Relaxed structures: ScPd2Ni

One point defect at a time was put into ScPd2Ni: Sc vacancy; Ni-on-Sc antisite; Pd-on-Sc antisite. The perfect cell has 32 atoms. Its lattice was held, and the atoms relaxed.

A neutral Sc vacancy in ScPd2Ni (P4/mmm), 32-atom cell, spin-polarized, relaxed in PBEsol:
{"group": "I4/mmm", "cell": {"a": 7.811, "c": 15.034}, "sites": [["Ni", "8f", 0.25, 0.25, 0.25], ["Ni", "8h", 0.2482, 0.2482, 0], ["Pd", "16n", 0, 0.2456, 0.1205], ["Pd", "16n", 0, 0.2502, 0.3748], ["Sc", "2b", 0, 0, 0.5], ["Sc", "4c", 0, 0.5, 0], ["Sc", "4d", 0, 0.5, 0.25], ["Sc", "4e", 0, 0, 0.2483]]}

A neutral Ni-on-Sc antisite in ScPd2Ni (P4/mmm), 32-atom cell, spin-polarized, relaxed in PBEsol:
{"group": "I4/mmm", "cell": {"a": 7.811, "c": 15.034}, "sites": [["Ni", "2a", 0, 0, 0], ["Ni", "8f", 0.25, 0.25, 0.25], ["Ni", "8h", 0.2418, 0.2418, 0], ["Pd", "16n", 0, 0.2458, 0.1224], ["Pd", "16n", 0, 0.2505, 0.3757], ["Sc", "2b", 0, 0, 0.5], ["Sc", "4c", 0, 0.5, 0], ["Sc", "4d", 0, 0.5, 0.25], ["Sc", "4e", 0, 0, 0.2503]]}

A neutral Pd-on-Sc antisite in ScPd2Ni (P4/mmm), 32-atom cell, spin-polarized, relaxed in PBEsol:
{"group": "I4/mmm", "cell": {"a": 7.811, "c": 15.034}, "sites": [["Ni", "8f", 0.25, 0.25, 0.25], ["Ni", "8h", 0.2432, 0.2432, 0], ["Pd", "2a", 0, 0, 0], ["Pd", "16n", 0, 0.2487, 0.125], ["Pd", "16n", 0, 0.2498, 0.3757], ["Sc", "2b", 0, 0, 0.5], ["Sc", "4c", 0, 0.5, 0], ["Sc", "4d", 0, 0.5, 0.25], ["Sc", "4e", 0, 0, 0.2504]]}
